Relaxed structures: CoNiGeSi

Films of CoNiGeSi with (010) faces were cut to different thicknesses. Each has the bulk's composition, and bare surfaces. Indices refer to the conventional cell of the ordered crystal (Pmc21). The in-plane lattice was held at the bulk's, and all atoms relaxed.

The (010) surface of CoNiGeSi (Pmc21), 11.7 Å film, relaxed in PBEsol (VASP):
16
Lattice="5.2339 0 0 0 3.2167 0 0 0 23.9302" pbc="T T F"
Ni 5.138 1.608 6.795
Ge 3.526 0 7.138
Si 1.608 1.608 8.216
Co 0.038 0 8.743
Co 2.701 0 9.37
Si 4.276 1.608 10.028
Ge 1 0 10.927
Ni 2.647 1.608 11.598
Ni 0.03 1.608 12.332
Ge 3.617 0 13.003
Si 1.659 1.608 13.902
Co 0.084 0 14.561
Co 2.655 0 15.187
Si 4.225 1.608 15.715
Ge 0.909 0 16.792
Ni 2.521 1.608 17.135
